Relaxed structures: SnO2

A uniaxial stress strained SnO2 along [001]. Positive strain is tensile. The atoms and the rest of the lattice relaxed, so that the only stress is the imposed one.

SnO2 (I4/m), relaxed in vdW-DF-cx (SIESTA):
{"group": "I4/m", "cell": {"a": 10.768, "c": 3.256}, "sites": [["O", "8h", 0.043, 0.3411, 0.5], ["O", "8h", 0.1543, 0.7942, 0], ["Sn", "8h", 0.1496, 0.6677, 0.5]]}

SnO2 (I4/m), -1.6% uniaxial strain along [001], relaxed in PBE (VASP):
{"group": "I4/m", "cell": {"a": 10.869, "c": 3.182}, "sites": [["O", "8h", 0.0412, 0.3396, 0.5], ["O", "8h", 0.1561, 0.7909, 0], ["Sn", "8h", 0.1503, 0.6663, 0.5]]}

SnO2 (I4/m), -1.6% uniaxial strain along [001], relaxed in vdW-DF-cx (SIESTA):
{"group": "I4/m", "cell": {"a": 10.827, "c": 3.204}, "sites": [["O", "8h", 0.0427, 0.3408, 0.5], ["O", "8h", 0.1543, 0.7946, 0], ["Sn", "8h", 0.1495, 0.6678, 0.5]]}

SnO2 (I4/m), -0.8% uniaxial strain along [001], relaxed in PBE (VASP):
{"group": "I4/m", "cell": {"a": 10.841, "c": 3.208}, "sites": [["O", "8h", 0.0413, 0.3396, 0.5], ["O", "8h", 0.1561, 0.7907, 0], ["Sn", "8h", 0.1504, 0.6662, 0.5]]}

SnO2 (I4/m), -0.8% uniaxial strain along [001], relaxed in vdW-DF-cx (SIESTA):
{"group": "I4/m", "cell": {"a": 10.797, "c": 3.23}, "sites": [["O", "8h", 0.0429, 0.341, 0.5], ["O", "8h", 0.1543, 0.7944, 0], ["Sn", "8h", 0.1496, 0.6677, 0.5]]}

SnO2 (I4/m), +0.8% uniaxial strain along [001], relaxed in PBE (VASP):
{"group": "I4/m", "cell": {"a": 10.785, "c": 3.259}, "sites": [["O", "8h", 0.0414, 0.3397, 0.5], ["O", "8h", 0.1562, 0.7903, 0], ["Sn", "8h", 0.1506, 0.6661, 0.5]]}

SnO2 (I4/m), +0.8% uniaxial strain along [001], relaxed in vdW-DF-cx (SIESTA):
{"group": "I4/m", "cell": {"a": 10.74, "c": 3.282}, "sites": [["O", "8h", 0.0432, 0.3412, 0.5], ["O", "8h", 0.1543, 0.7941, 0], ["Sn", "8h", 0.1497, 0.6676, 0.5]]}

SnO2 (I4/m), +1.6% uniaxial strain along [001], relaxed in PBE (VASP):
{"group": "I4/m", "cell": {"a": 10.758, "c": 3.285}, "sites": [["O", "8h", 0.0415, 0.3397, 0.5], ["O", "8h", 0.1563, 0.7901, 0], ["Sn", "8h", 0.1507, 0.666, 0.5]]}

SnO2 (I4/m), +1.6% uniaxial strain along [001], relaxed in vdW-DF-cx (SIESTA):
{"group": "I4/m", "cell": {"a": 10.711, "c": 3.308}, "sites": [["O", "8h", 0.0433, 0.3413, 0.5], ["O", "8h", 0.1543, 0.7939, 0], ["Sn", "8h", 0.1498, 0.6676, 0.5]]}

SnO2 (I4/m), +1.6% uniaxial strain along [001], other dimensions held, relaxed in PBE (VASP):
{"group": "I4/m", "cell": {"a": 10.813, "c": 3.285}, "sites": [["O", "8h", 0.0411, 0.3396, 0.5], ["O", "8h", 0.1567, 0.789, 0], ["Sn", "8h", 0.1509, 0.6656, 0.5]]}

SnO2 (I4/m), +1.6% uniaxial strain along [001], other dimensions held, relaxed in vdW-DF-cx (SIESTA):
{"group": "I4/m", "cell": {"a": 10.768, "c": 3.308}, "sites": [["O", "8h", 0.0427, 0.341, 0.5], ["O", "8h", 0.1547, 0.7926, 0], ["Sn", "8h", 0.1502, 0.6669, 0.5]]}
